Relaxed structures: HfZrNiS4

Biaxial strain was applied to HfZrNiS4 in the (001) plane. Positive strain is tensile. Indices refer to the conventional cell of the ordered crystal (Cm). The atoms and the rest of the lattice relaxed, so that the only stress is the imposed one.

HfZrNiS4 (Cm), relaxed in r2SCAN:
{"group": "Cm", "cell": {"a": 13.183, "b": 3.673, "c": 6.277, "beta": 118.2}, "sites": [["Hf", "2a", 0.1774, 0, 0.8508], ["Ni", "2a", 0.0002, 0, 0.0015], ["S", "2a", 0.0451, 0.5, 0.8725], ["S", "2a", 0.0497, 0, 0.3921], ["S", "2a", 0.3019, 0.5, 0.8078], ["S", "2a", 0.302, 0, 0.2997], ["Zr", "2a", 0.1717, 0.5, 0.3321]]}

HfZrNiS4 (Cm), relaxed in HISS:
{"group": "Cm", "cell": {"a": 13.154, "b": 3.668, "c": 6.274, "beta": 118.28}, "sites": [["Hf", "2a", 0.3225, 0.5, 0.1472], ["Ni", "2a", 0.4976, 0.5, 0.9982], ["S", "2a", 0.1993, 0.5, 0.6995], ["S", "2a", 0.1996, 0, 0.1953], ["S", "2a", 0.4492, 0.5, 0.6069], ["S", "2a", 0.453, 0, 0.1263], ["Zr", "2a", 0.3306, 0, 0.6701]]}

HfZrNiS4 (Cm), -1% biaxial strain in the (001) plane, relaxed in r2SCAN:
{"group": "Cm", "cell": {"a": 13.051, "b": 3.636, "c": 6.287, "beta": 117.74}, "sites": [["Hf", "2a", 0.3229, 0.5, 0.1503], ["Ni", "2a", 0.0002, 0, 0.9937], ["S", "2a", 0.1966, 0.5, 0.7039], ["S", "2a", 0.1977, 0, 0.1959], ["S", "2a", 0.4514, 0.5, 0.6058], ["S", "2a", 0.4554, 0, 0.1254], ["Zr", "2a", 0.3278, 0, 0.6684]]}

HfZrNiS4 (Cm), -1% biaxial strain in the (001) plane, relaxed in PBEsol:
{"group": "Cm", "cell": {"a": 12.915, "b": 3.588, "c": 6.188, "beta": 117.72}, "sites": [["Hf", "2a", 0.1775, 0, 0.8492], ["Ni", "2a", 0.4994, 0.5, 0.0061], ["S", "2a", 0.0424, 0.5, 0.8687], ["S", "2a", 0.0458, 0, 0.3938], ["S", "2a", 0.3044, 0.5, 0.8055], ["S", "2a", 0.3062, 0, 0.301], ["Zr", "2a", 0.1723, 0.5, 0.3322]]}

HfZrNiS4 (Cm), -1% biaxial strain in the (001) plane, relaxed in HSE06:
{"group": "Cm", "cell": {"a": 13.087, "b": 3.631, "c": 6.283, "beta": 117.66}, "sites": [["Hf", "2a", 0.1778, 0, 0.8515], ["Ni", "2a", 0.0011, 0, 0.0069], ["S", "2a", 0.046, 0.5, 0.8748], ["S", "2a", 0.0494, 0, 0.3955], ["S", "2a", 0.3018, 0.5, 0.8019], ["S", "2a", 0.302, 0, 0.2968], ["Zr", "2a", 0.17, 0.5, 0.3291]]}

HfZrNiS4 (Cm), -1% biaxial strain in the (001) plane, relaxed in HISS:
{"group": "Cm", "cell": {"a": 13.026, "b": 3.632, "c": 6.285, "beta": 117.81}, "sites": [["Hf", "2a", 0.3227, 0.5, 0.1485], ["Ni", "2a", 0.4982, 0.5, 0.9933], ["S", "2a", 0.1979, 0.5, 0.7033], ["S", "2a", 0.1992, 0, 0.1988], ["S", "2a", 0.4502, 0.5, 0.6048], ["S", "2a", 0.4536, 0, 0.1242], ["Zr", "2a", 0.33, 0, 0.6706]]}

HfZrNiS4 (Cm), +1% biaxial strain in the (001) plane, relaxed in r2SCAN:
{"group": "Cm", "cell": {"a": 13.21, "b": 3.71, "c": 6.267, "beta": 117.77}, "sites": [["Hf", "2a", 0.1777, 0, 0.5036], ["Ni", "2a", 0.0008, 0, 0.0043], ["S", "2a", 0.0456, 0.5, 0.2206], ["S", "2a", 0.0508, 0, 0.7113], ["S", "2a", 0.3006, 0, 0.2982], ["S", "2a", 0.3015, 0.5, 0.7919], ["Zr", "2a", 0.1711, 0.5, 0.0097]]}

HfZrNiS4 (Cm), +1% biaxial strain in the (001) plane, relaxed in PBEsol:
{"group": "Cm", "cell": {"a": 13.04, "b": 3.661, "c": 6.17, "beta": 117.52}, "sites": [["Hf", "2a", 0.1782, 0, 0.5049], ["Ni", "2a", 0.5, 0.5, 0.0037], ["S", "2a", 0.0435, 0.5, 0.2223], ["S", "2a", 0.0481, 0, 0.7067], ["S", "2a", 0.3031, 0, 0.2978], ["S", "2a", 0.3039, 0.5, 0.7946], ["Zr", "2a", 0.1712, 0.5, 0.0097]]}

HfZrNiS4 (Cm), +1% biaxial strain in the (001) plane, relaxed in HSE06:
{"group": "Cm", "cell": {"a": 13.243, "b": 3.704, "c": 6.262, "beta": 117.65}, "sites": [["Hf", "2a", 0.1783, 0, 0.5028], ["Ni", "2a", 0.0026, 0, 0.0074], ["S", "2a", 0.0472, 0.5, 0.2235], ["S", "2a", 0.0515, 0, 0.7115], ["S", "2a", 0.299, 0, 0.2943], ["S", "2a", 0.3007, 0.5, 0.7926], ["Zr", "2a", 0.1688, 0.5, 0.0076]]}

HfZrNiS4 (Cm), +1% biaxial strain in the (001) plane, relaxed in HISS:
{"group": "Cm", "cell": {"a": 13.177, "b": 3.706, "c": 6.263, "beta": 117.8}, "sites": [["Hf", "2a", 0.1777, 0, 0.5016], ["Ni", "2a", 0.0034, 0, 0.0094], ["S", "2a", 0.0476, 0.5, 0.2232], ["S", "2a", 0.0518, 0, 0.7124], ["S", "2a", 0.2991, 0, 0.2945], ["S", "2a", 0.2996, 0.5, 0.7913], ["Zr", "2a", 0.1689, 0.5, 0.0072]]}

HfZrNiS4 (Cm), +2% biaxial strain in the (001) plane, relaxed in r2SCAN:
{"group": "Cm", "cell": {"a": 13.203, "b": 3.747, "c": 6.258, "beta": 117.02}, "sites": [["Hf", "2a", 0.178, 0, 0.5032], ["Ni", "2a", 0.0015, 0, 0.0096], ["S", "2a", 0.0462, 0.5, 0.2234], ["S", "2a", 0.0518, 0, 0.7151], ["S", "2a", 0.299, 0, 0.2922], ["S", "2a", 0.301, 0.5, 0.7879], ["Zr", "2a", 0.1706, 0.5, 0.0083]]}

HfZrNiS4 (Cm), +2% biaxial strain in the (001) plane, relaxed in PBEsol:
{"group": "Cm", "cell": {"a": 13.026, "b": 3.697, "c": 6.162, "beta": 116.75}, "sites": [["Hf", "2a", 0.1786, 0, 0.5045], ["Ni", "2a", 0.0004, 0, 0.0087], ["S", "2a", 0.0441, 0.5, 0.2254], ["S", "2a", 0.0493, 0, 0.711], ["S", "2a", 0.3014, 0, 0.2912], ["S", "2a", 0.3036, 0.5, 0.7906], ["Zr", "2a", 0.1706, 0.5, 0.0083]]}

HfZrNiS4 (Cm), +2% biaxial strain in the (001) plane, relaxed in HSE06:
{"group": "Cm", "cell": {"a": 13.243, "b": 3.741, "c": 6.252, "beta": 116.91}, "sites": [["Hf", "2a", 0.1784, 0, 0.5023], ["Ni", "2a", 0.0038, 0, 0.0132], ["S", "2a", 0.0479, 0.5, 0.2263], ["S", "2a", 0.0526, 0, 0.7154], ["S", "2a", 0.2973, 0, 0.2882], ["S", "2a", 0.2999, 0.5, 0.7883], ["Zr", "2a", 0.1683, 0.5, 0.006]]}

HfZrNiS4 (Cm), +2% biaxial strain in the (001) plane, relaxed in HISS:
{"group": "Cm", "cell": {"a": 13.176, "b": 3.742, "c": 6.254, "beta": 117.06}, "sites": [["Hf", "2a", 0.1777, 0, 0.5009], ["Ni", "2a", 0.0047, 0, 0.0156], ["S", "2a", 0.0483, 0.5, 0.226], ["S", "2a", 0.0529, 0, 0.7163], ["S", "2a", 0.2974, 0, 0.2885], ["S", "2a", 0.2988, 0.5, 0.7868], ["Zr", "2a", 0.1684, 0.5, 0.0056]]}

HfZrNiS4 (Cm), +2% biaxial strain in the (001) plane, other dimensions held, relaxed in r2SCAN:
{"group": "Cm", "cell": {"a": 13.308, "b": 3.747, "c": 6.304, "beta": 117.56}, "sites": [["Hf", "2a", 0.1777, 0, 0.5033], ["Ni", "2a", 0.0018, 0, 0.0068], ["S", "2a", 0.0468, 0.5, 0.2209], ["S", "2a", 0.0525, 0, 0.7149], ["S", "2a", 0.2982, 0, 0.2952], ["S", "2a", 0.3004, 0.5, 0.7895], ["Zr", "2a", 0.1707, 0.5, 0.0091]]}

HfZrNiS4 (Cm), +2% biaxial strain in the (001) plane, other dimensions held, relaxed in PBEsol:
{"group": "Cm", "cell": {"a": 13.139, "b": 3.697, "c": 6.206, "beta": 117.31}, "sites": [["Hf", "2a", 0.1782, 0, 0.5047], ["Ni", "2a", 0.0006, 0, 0.0056], ["S", "2a", 0.0448, 0.5, 0.2225], ["S", "2a", 0.0501, 0, 0.7107], ["S", "2a", 0.3005, 0, 0.2945], ["S", "2a", 0.3031, 0.5, 0.7925], ["Zr", "2a", 0.1707, 0.5, 0.0091]]}

HfZrNiS4 (Cm), +2% biaxial strain in the (001) plane, other dimensions held, relaxed in HSE06:
{"group": "Cm", "cell": {"a": 13.339, "b": 3.741, "c": 6.3, "beta": 117.43}, "sites": [["Hf", "2a", 0.1781, 0, 0.5022], ["Ni", "2a", 0.0043, 0, 0.0109], ["S", "2a", 0.0484, 0.5, 0.2238], ["S", "2a", 0.0533, 0, 0.7153], ["S", "2a", 0.2966, 0, 0.2912], ["S", "2a", 0.2991, 0.5, 0.7895], ["Zr", "2a", 0.1684, 0.5, 0.0068]]}

HfZrNiS4 (Cm), +2% biaxial strain in the (001) plane, other dimensions held, relaxed in HISS:
{"group": "Cm", "cell": {"a": 13.28, "b": 3.742, "c": 6.302, "beta": 117.6}, "sites": [["Hf", "2a", 0.1774, 0, 0.5009], ["Ni", "2a", 0.0052, 0, 0.0131], ["S", "2a", 0.0488, 0.5, 0.2234], ["S", "2a", 0.0536, 0, 0.7162], ["S", "2a", 0.2966, 0, 0.2915], ["S", "2a", 0.298, 0.5, 0.7881], ["Zr", "2a", 0.1685, 0.5, 0.0064]]}
